Tetragonal Co4NiSi5 from first principles

The starting structure is that of CoSi (Pm-3m), with 1/5 of the Co replaced by Ni in one ordered arrangement.

Method
PBEsol: plane-wave DFT (our DFT code), gave the structure
HSE06: hybrid DFT (our DFT code), relaxed for itself
SevenNet-l3i5: machine-learned potential, relaxed for itself
r2SCAN: meta-GGA DFT (VASP), at the PBEsol geometry

Computing times, on virtual CPUs of a shared AMD EPYC server
Method | k-points | One run
PBEsol (our DFT code) | 6×6×13 | 75 s on 1 CPU
r2SCAN (VASP) | 6×6×13 | not given
HISS (our DFT code) | 6×6×12 | 60 s on 12 CPUs
HSE06 (our DFT code) | 6×6×12 | 2 min on 12 CPUs
SevenNet-l3i5 | n/a | under 1 s on 1 CPU
One run is the wall time to compute the 10-atom cell from scratch, at fixed geometry with those k-points, plus any analysis of its bands, orbitals and charges, which differs between methods.

HSE06 tends to make a metal's bands too wide and its moments too large, so a GGA is often nearer to measurement. The density of states is a broadened average over interpolated bands, and can be 20% or more from the value at the Fermi level itself. The spins were started parallel, and another order may lie lower.

Structure
{"space_group": "P4/m (No. 83)", "abc_angstrom": [6.3, 6.3, 2.653], "angles": [90, 90, 90], "sites": [["Si", "4k", 0.4116, 0.1852, 0.5], ["Si", "1b", 0, 0, 0.5], ["Co", "4j", 0.1219, 0.2801, 0], ["Ni", "1c", 0.5, 0.5, 0]]}

Stability
At 0 K, SevenNet-l3i5 finds it unstable against strain.

Properties
Formation energy (eV/atom): PBEsol gives −0.502, SevenNet-l3i5 gives −0.423
Spin moment per atom (μB): PBEsol gives 0.06, HSE06 gives 0.29, r2SCAN gives 0.15
Volume per atom (Å³): PBEsol gives 10.53, SevenNet-l3i5 gives 11.01
Density of states at E_F (states/eV per atom): PBEsol gives 0.58, HSE06 gives 0.17, r2SCAN gives 0.43

It has no band gap in PBEsol, and the states at the Fermi level are mainly Co d. It has none in HISS or HSE06 either.